Relaxed structures: Ca3CdO4

Biaxial strain was applied to Ca3CdO4 in the (001) plane. Positive strain is tensile. Indices refer to the conventional cell of the ordered crystal (Pmmm). On the cubic axes of the simpler crystal in which Ca and Cd aren't told apart, (001) is of the type {110}. The atoms and the rest of the lattice relaxed, so that the only stress is the imposed one.

Ca3CdO4 (Pmmm), relaxed in r2SCAN:
{"group": "Pmmm", "cell": {"a": 3.381, "b": 4.774, "c": 6.715}, "sites": [["Ca", "1a", 0, 0, 0], ["Ca", "2t", 0.5, 0.5, 0.2534], ["Cd", "1c", 0, 0, 0.5], ["O", "1e", 0, 0.5, 0], ["O", "1g", 0, 0.5, 0.5], ["O", "2s", 0.5, 0, 0.2484]]}

Ca3CdO4 (Pmmm), relaxed in r2SCAN+D3(BJ)-ATM:
{"group": "Pmmm", "cell": {"a": 3.371, "b": 4.758, "c": 6.693}, "sites": [["Ca", "1a", 0, 0, 0], ["Ca", "2t", 0.5, 0.5, 0.2534], ["Cd", "1c", 0, 0, 0.5], ["O", "1e", 0, 0.5, 0], ["O", "1g", 0, 0.5, 0.5], ["O", "2s", 0.5, 0, 0.2484]]}

Ca3CdO4 (Pmmm), -0.5% biaxial strain in the (001) plane, relaxed in r2SCAN:
{"group": "Pmmm", "cell": {"a": 3.364, "b": 4.75, "c": 6.738}, "sites": [["Ca", "1a", 0, 0, 0], ["Ca", "2t", 0.5, 0.5, 0.2534], ["Cd", "1c", 0, 0, 0.5], ["O", "1e", 0, 0.5, 0], ["O", "1g", 0, 0.5, 0.5], ["O", "2s", 0.5, 0, 0.2483]]}

Ca3CdO4 (Pmmm), -0.5% biaxial strain in the (001) plane, relaxed in PBEsol:
{"group": "Pmmm", "cell": {"a": 3.349, "b": 4.726, "c": 6.697}, "sites": [["Ca", "1a", 0, 0, 0], ["Ca", "2t", 0.5, 0.5, 0.2536], ["Cd", "1c", 0, 0, 0.5], ["O", "1e", 0, 0.5, 0], ["O", "1g", 0, 0.5, 0.5], ["O", "2s", 0.5, 0, 0.2472]]}

Ca3CdO4 (Pmmm), -0.5% biaxial strain in the (001) plane, relaxed in r2SCAN+D3(BJ)-ATM:
{"group": "Pmmm", "cell": {"a": 3.354, "b": 4.735, "c": 6.716}, "sites": [["Ca", "1a", 0, 0, 0], ["Ca", "2t", 0.5, 0.5, 0.2534], ["Cd", "1c", 0, 0, 0.5], ["O", "1e", 0, 0.5, 0], ["O", "1g", 0, 0.5, 0.5], ["O", "2s", 0.5, 0, 0.2482]]}

Ca3CdO4 (Pmmm), -1% biaxial strain in the (001) plane, relaxed in r2SCAN:
{"group": "Pmmm", "cell": {"a": 3.347, "b": 4.726, "c": 6.761}, "sites": [["Ca", "1a", 0, 0, 0], ["Ca", "2t", 0.5, 0.5, 0.2534], ["Cd", "1c", 0, 0, 0.5], ["O", "1e", 0, 0.5, 0], ["O", "1g", 0, 0.5, 0.5], ["O", "2s", 0.5, 0, 0.2481]]}

Ca3CdO4 (Pmmm), -1% biaxial strain in the (001) plane, relaxed in PBEsol:
{"group": "Pmmm", "cell": {"a": 3.332, "b": 4.702, "c": 6.721}, "sites": [["Ca", "1a", 0, 0, 0], ["Ca", "2t", 0.5, 0.5, 0.2536], ["Cd", "1c", 0, 0, 0.5], ["O", "1e", 0, 0.5, 0], ["O", "1g", 0, 0.5, 0.5], ["O", "2s", 0.5, 0, 0.2471]]}

Ca3CdO4 (Pmmm), -1% biaxial strain in the (001) plane, relaxed in r2SCAN+D3(BJ)-ATM:
{"group": "Pmmm", "cell": {"a": 3.337, "b": 4.711, "c": 6.74}, "sites": [["Ca", "1a", 0, 0, 0], ["Ca", "2t", 0.5, 0.5, 0.2534], ["Cd", "1c", 0, 0, 0.5], ["O", "1e", 0, 0.5, 0], ["O", "1g", 0, 0.5, 0.5], ["O", "2s", 0.5, 0, 0.2481]]}

Ca3CdO4 (Pmmm), -1.5% biaxial strain in the (001) plane, relaxed in r2SCAN:
{"group": "Pmmm", "cell": {"a": 3.33, "b": 4.702, "c": 6.786}, "sites": [["Ca", "1a", 0, 0, 0], ["Ca", "2t", 0.5, 0.5, 0.2534], ["Cd", "1c", 0, 0, 0.5], ["O", "1e", 0, 0.5, 0], ["O", "1g", 0, 0.5, 0.5], ["O", "2s", 0.5, 0, 0.2479]]}

Ca3CdO4 (Pmmm), -1.5% biaxial strain in the (001) plane, relaxed in PBEsol:
{"group": "Pmmm", "cell": {"a": 3.315, "b": 4.679, "c": 6.746}, "sites": [["Ca", "1a", 0, 0, 0], ["Ca", "2t", 0.5, 0.5, 0.2536], ["Cd", "1c", 0, 0, 0.5], ["O", "1e", 0, 0.5, 0], ["O", "1g", 0, 0.5, 0.5], ["O", "2s", 0.5, 0, 0.2469]]}

Ca3CdO4 (Pmmm), -1.5% biaxial strain in the (001) plane, relaxed in r2SCAN+D3(BJ)-ATM:
{"group": "Pmmm", "cell": {"a": 3.32, "b": 4.687, "c": 6.765}, "sites": [["Ca", "1a", 0, 0, 0], ["Ca", "2t", 0.5, 0.5, 0.2534], ["Cd", "1c", 0, 0, 0.5], ["O", "1e", 0, 0.5, 0], ["O", "1g", 0, 0.5, 0.5], ["O", "2s", 0.5, 0, 0.2479]]}

Ca3CdO4 (Pmmm), -1.5% biaxial strain in the (001) plane, other dimensions held, relaxed in r2SCAN:
{"group": "Pmmm", "cell": {"a": 3.33, "b": 4.702, "c": 6.715}, "sites": [["Ca", "1a", 0, 0, 0], ["Ca", "2t", 0.5, 0.5, 0.2533], ["Cd", "1c", 0, 0, 0.5], ["O", "1e", 0, 0.5, 0], ["O", "1g", 0, 0.5, 0.5], ["O", "2s", 0.5, 0, 0.248]]}

Ca3CdO4 (Pmmm), -1.5% biaxial strain in the (001) plane, other dimensions held, relaxed in PBEsol:
{"group": "Pmmm", "cell": {"a": 3.315, "b": 4.679, "c": 6.674}, "sites": [["Ca", "1a", 0, 0, 0], ["Ca", "2t", 0.5, 0.5, 0.2535], ["Cd", "1c", 0, 0, 0.5], ["O", "1e", 0, 0.5, 0], ["O", "1g", 0, 0.5, 0.5], ["O", "2s", 0.5, 0, 0.247]]}

Ca3CdO4 (Pmmm), -1.5% biaxial strain in the (001) plane, other dimensions held, relaxed in r2SCAN+D3(BJ)-ATM:
{"group": "Pmmm", "cell": {"a": 3.32, "b": 4.687, "c": 6.693}, "sites": [["Ca", "1a", 0, 0, 0], ["Ca", "2t", 0.5, 0.5, 0.2533], ["Cd", "1c", 0, 0, 0.5], ["O", "1e", 0, 0.5, 0], ["O", "1g", 0, 0.5, 0.5], ["O", "2s", 0.5, 0, 0.248]]}
